Relaxed structures: Ga4Al4As6BiSb

In Ga4Al4As6BiSb, every Al atom was replaced by B or In. Each began in the structure of Ga4Al4As6BiSb, and the atoms and the lattice relaxed within its symmetry.

Ga4Al4As6BiSb (Pm), relaxed in r2SCAN (VASP):
{"group": "Pm", "cell": {"a": 7.13, "b": 4.116, "c": 13.679, "beta": 100.02}, "sites": [["Al", "1a", 0.2497, 0, 0.7356], ["Al", "1a", 0.498, 0, 0.4947], ["Al", "1b", 0.7402, 0.5, 0.7339], ["Al", "1b", 0.9988, 0.5, 0.4956], ["As", "1a", 0.1851, 0, 0.5528], ["As", "1a", 0.4374, 0, 0.3125], ["As", "1a", 0.6892, 0, 0.0716], ["As", "1b", 0.1915, 0.5, 0.072], ["As", "1b", 0.6833, 0.5, 0.5517], ["As", "1b", 0.9378, 0.5, 0.3127], ["Bi", "1a", 0.939, 0, 0.8152], ["Ga", "1a", 0.0046, 0, 0.0161], ["Ga", "1a", 0.751, 0, 0.2544], ["Ga", "1b", 0.252, 0.5, 0.2544], ["Ga", "1b", 0.5043, 0.5, 0.0122], ["Sb", "1b", 0.4383, 0.5, 0.8147]]}

Ga4B4As6BiSb (Pm), relaxed in PBEsol (VASP):
{"group": "Pm", "cell": {"a": 6.563, "b": 3.793, "c": 12.702, "beta": 99.96}, "sites": [["As", "1a", 0.1869, 0, 0.5573], ["As", "1a", 0.447, 0, 0.3413], ["As", "1a", 0.6883, 0, 0.0728], ["As", "1b", 0.1938, 0.5, 0.0735], ["As", "1b", 0.6843, 0.5, 0.5569], ["As", "1b", 0.9473, 0.5, 0.3413], ["B", "1a", 0.2476, 0, 0.7222], ["B", "1a", 0.5018, 0, 0.5062], ["B", "1b", 0.0027, 0.5, 0.5071], ["B", "1b", 0.7335, 0.5, 0.721], ["Bi", "1a", 0.9281, 0, 0.786], ["Ga", "1a", 0.7551, 0, 0.2672], ["Ga", "1a", 0.9998, 0, 0.0019], ["Ga", "1b", 0.2565, 0.5, 0.2673], ["Ga", "1b", 0.4992, 0.5, 0.9951], ["Sb", "1b", 0.4281, 0.5, 0.783]]}

Ga4In4As6BiSb (Pm), relaxed in PBEsol (VASP):
{"group": "Pm", "cell": {"a": 7.346, "b": 4.227, "c": 14.276, "beta": 99.84}, "sites": [["As", "1a", 0.1856, 0, 0.5541], ["As", "1a", 0.4324, 0, 0.2989], ["As", "1a", 0.6888, 0, 0.0721], ["As", "1b", 0.1916, 0.5, 0.0724], ["As", "1b", 0.6836, 0.5, 0.5522], ["As", "1b", 0.933, 0.5, 0.2991], ["Bi", "1a", 0.9455, 0, 0.8312], ["Ga", "1a", 0.007, 0, 0.0248], ["Ga", "1a", 0.7482, 0, 0.2481], ["Ga", "1b", 0.2495, 0.5, 0.2481], ["Ga", "1b", 0.5067, 0.5, 0.0195], ["In", "1a", 0.2521, 0, 0.7396], ["In", "1a", 0.4944, 0, 0.486], ["In", "1b", 0.741, 0.5, 0.7371], ["In", "1b", 0.9962, 0.5, 0.4872], ["Sb", "1b", 0.4444, 0.5, 0.8297]]}
